Relaxed structures: LaGaO3

In LaGaO3, one Ga atom in 8 was replaced by Al, Sn or Pb. All runs used one cell of 40 atoms, in which the atoms and the lattice relaxed.

LaGaO3 (R-3c), relaxed in BEEF-vdW (VASP):
{"group": "R-3c", "cell": {"a": 5.612, "c": 13.5}, "sites": [["Ga", "6b", 0, 0, 0], ["La", "6a", 0, 0, 0.25], ["O", "18e", 0, 0.431, 0.25]]}

LaGaO3 (R-3c), relaxed in r2SCAN+rVV10 (our DFT code):
{"group": "R-3c", "cell": {"a": 5.515, "c": 13.307}, "sites": [["Ga", "6b", 0, 0, 0], ["La", "6a", 0, 0, 0.25], ["O", "18e", 0, 0.4401, 0.25]]}

Al substituting for Ga in LaGaO3 (R-3c), 1 in 8, relaxed in r2SCAN (our DFT code):
{"group": "R-3", "cell": {"a": 11.02, "c": 13.325}, "sites": [["Al", "3a", 0, 0, 0], ["Ga", "3b", 0, 0, 0.5], ["Ga", "9d", 0, 0.5, 0.5], ["Ga", "9e", 0, 0.5, 0], ["La", "6c", 0, 0, 0.251], ["La", "18f", 0.0037, 0.5017, 0.7504], ["O", "18f", 0.0031, 0.2226, 0.7473], ["O", "18f", 0.0032, 0.2806, 0.2463], ["O", "18f", 0.0496, 0.1664, 0.4162], ["O", "18f", 0.0578, 0.8946, 0.9185]]}

Al substituting for Ga in LaGaO3 (R-3c), 1 in 8, relaxed in PBEsol (our DFT code):
{"group": "R-3", "cell": {"a": 11.0, "c": 13.254}, "sites": [["Al", "3a", 0, 0, 0], ["Ga", "3b", 0, 0, 0.5], ["Ga", "9d", 0, 0.5, 0.5], ["Ga", "9e", 0, 0.5, 0], ["La", "6c", 0, 0, 0.2517], ["La", "18f", 0.0045, 0.5021, 0.7506], ["O", "18f", 0.0037, 0.2208, 0.7466], ["O", "18f", 0.0042, 0.2833, 0.2453], ["O", "18f", 0.0465, 0.1662, 0.416], ["O", "18f", 0.0568, 0.8935, 0.9185]]}

Al substituting for Ga in LaGaO3 (R-3c), 1 in 8, relaxed in BEEF-vdW (VASP):
{"group": "R-3", "cell": {"a": 11.171, "c": 13.477}, "sites": [["Al", "3a", 0, 0, 0], ["Ga", "3b", 0, 0, 0.5], ["Ga", "9d", 0, 0.5, 0.5], ["Ga", "9e", 0, 0.5, 0], ["La", "6c", 0, 0, 0.2524], ["La", "18f", 0.0049, 0.5023, 0.7505], ["O", "18f", 0.0039, 0.2194, 0.7465], ["O", "18f", 0.0043, 0.2849, 0.2451], ["O", "18f", 0.0446, 0.166, 0.4158], ["O", "18f", 0.0553, 0.8925, 0.9188]]}

Al substituting for Ga in LaGaO3 (R-3c), 1 in 8, relaxed in r2SCAN+rVV10 (our DFT code):
{"group": "R-3", "cell": {"a": 10.988, "c": 13.284}, "sites": [["Al", "3a", 0, 0, 0], ["Ga", "3b", 0, 0, 0.5], ["Ga", "9d", 0, 0.5, 0.5], ["Ga", "9e", 0, 0.5, 0], ["La", "6c", 0, 0, 0.2509], ["La", "18f", 0.0036, 0.5016, 0.7503], ["O", "18f", 0.0032, 0.28, 0.2463], ["O", "18f", 0.0032, 0.2233, 0.7472], ["O", "18f", 0.0502, 0.1664, 0.4162], ["O", "18f", 0.0584, 0.8952, 0.9184]]}

Sn substituting for Ga in LaGaO3 (R-3c), 1 in 8, relaxed in r2SCAN (our DFT code):
{"group": "R-3", "cell": {"a": 11.188, "c": 13.501}, "sites": [["Ga", "3b", 0, 0, 0.5], ["Ga", "9d", 0, 0.5, 0.5], ["Ga", "9e", 0, 0.5, 0], ["La", "6c", 0, 0, 0.2514], ["La", "18f", 0.0101, 0.5028, 0.2505], ["O", "18f", 0.0075, 0.7882, 0.2439], ["O", "18f", 0.0076, 0.7207, 0.7406], ["O", "18f", 0.0429, 0.8696, 0.913], ["O", "18f", 0.061, 0.1667, 0.4177], ["Sn", "3a", 0, 0, 0]]}

Sn substituting for Ga in LaGaO3 (R-3c), 1 in 8, relaxed in PBEsol (our DFT code):
{"group": "R-3", "cell": {"a": 11.165, "c": 13.432}, "sites": [["Ga", "3b", 0, 0, 0.5], ["Ga", "9d", 0, 0.5, 0.5], ["Ga", "9e", 0, 0.5, 0], ["La", "6c", 0, 0, 0.251], ["La", "18f", 0.0108, 0.5027, 0.2508], ["O", "18f", 0.0078, 0.79, 0.2435], ["O", "18f", 0.0088, 0.7197, 0.7396], ["O", "18f", 0.04, 0.8674, 0.9127], ["O", "18f", 0.0602, 0.167, 0.4179], ["Sn", "3a", 0, 0, 0]]}

Sn substituting for Ga in LaGaO3 (R-3c), 1 in 8, relaxed in BEEF-vdW (VASP):
{"group": "R-3", "cell": {"a": 11.351, "c": 13.661}, "sites": [["Ga", "3b", 0, 0, 0.5], ["Ga", "9d", 0, 0.5, 0.5], ["Ga", "9e", 0, 0.5, 0], ["La", "6c", 0, 0, 0.2527], ["La", "18f", 0.0091, 0.5026, 0.2503], ["O", "18f", 0.0064, 0.7913, 0.2452], ["O", "18f", 0.0065, 0.7162, 0.7418], ["O", "18f", 0.0407, 0.8678, 0.9134], ["O", "18f", 0.0554, 0.1667, 0.4178], ["Sn", "3a", 0, 0, 0]]}

Sn substituting for Ga in LaGaO3 (R-3c), 1 in 8, relaxed in r2SCAN+rVV10 (our DFT code):
{"group": "R-3", "cell": {"a": 11.155, "c": 13.453}, "sites": [["Ga", "3b", 0, 0, 0.5], ["Ga", "9d", 0, 0.5, 0.5], ["Ga", "9e", 0, 0.5, 0], ["La", "6c", 0, 0, 0.2512], ["La", "18f", 0.0103, 0.5028, 0.2505], ["O", "18f", 0.0078, 0.7877, 0.2436], ["O", "18f", 0.0078, 0.7214, 0.7404], ["O", "18f", 0.043, 0.8698, 0.9131], ["O", "18f", 0.0621, 0.1667, 0.4177], ["Sn", "3a", 0, 0, 0]]}

Pb substituting for Ga in LaGaO3 (R-3c), 1 in 8, spin-polarized, relaxed in r2SCAN (our DFT code):
{"group": "R-3", "cell": {"a": 11.235, "c": 13.545}, "sites": [["Ga", "3b", 0, 0, 0.5], ["Ga", "9d", 0, 0.5, 0.5], ["Ga", "9e", 0, 0.5, 0], ["La", "6c", 0, 0, 0.2509], ["La", "18f", 0.0136, 0.5029, 0.2515], ["O", "18f", 0.0112, 0.7223, 0.7352], ["O", "18f", 0.0124, 0.7925, 0.2403], ["O", "18f", 0.0396, 0.8569, 0.9097], ["O", "18f", 0.0664, 0.1665, 0.4178], ["Pb", "3a", 0, 0, 0]]}

Pb substituting for Ga in LaGaO3 (R-3c), 1 in 8, spin-polarized, relaxed in PBEsol (our DFT code):
{"group": "R-3", "cell": {"a": 11.202, "c": 13.488}, "sites": [["Ga", "3b", 0, 0, 0.5], ["Ga", "9d", 0, 0.5, 0.5], ["Ga", "9e", 0, 0.5, 0], ["La", "6c", 0, 0, 0.2499], ["La", "18f", 0.0147, 0.5029, 0.2517], ["O", "18f", 0.0129, 0.794, 0.2397], ["O", "18f", 0.0131, 0.7219, 0.7337], ["O", "18f", 0.0364, 0.855, 0.9086], ["O", "18f", 0.0662, 0.1669, 0.418], ["Pb", "3a", 0, 0, 0]]}

Pb substituting for Ga in LaGaO3 (R-3c), 1 in 8, spin-polarized, relaxed in BEEF-vdW (VASP):
{"group": "R-3", "cell": {"a": 11.392, "c": 13.723}, "sites": [["Ga", "3b", 0, 0, 0.5], ["Ga", "9d", 0, 0.5, 0.5], ["Ga", "9e", 0, 0.5, 0], ["La", "6c", 0, 0, 0.2517], ["La", "18f", 0.0135, 0.503, 0.2517], ["O", "18f", 0.0117, 0.719, 0.7347], ["O", "18f", 0.0123, 0.7961, 0.2407], ["O", "18f", 0.0371, 0.8542, 0.9095], ["O", "18f", 0.0625, 0.1668, 0.4181], ["Pb", "3a", 0, 0, 0]]}

Pb substituting for Ga in LaGaO3 (R-3c), 1 in 8, spin-polarized, relaxed in r2SCAN+rVV10 (our DFT code):
{"group": "R-3", "cell": {"a": 11.204, "c": 13.491}, "sites": [["Ga", "3b", 0, 0, 0.5], ["Ga", "9d", 0, 0.5, 0.5], ["Ga", "9e", 0, 0.5, 0], ["La", "6c", 0, 0, 0.2506], ["La", "18f", 0.0137, 0.5029, 0.2515], ["O", "18f", 0.0111, 0.7229, 0.7353], ["O", "18f", 0.0124, 0.7921, 0.2401], ["O", "18f", 0.0398, 0.8571, 0.91], ["O", "18f", 0.067, 0.1665, 0.4177], ["Pb", "3a", 0, 0, 0]]}
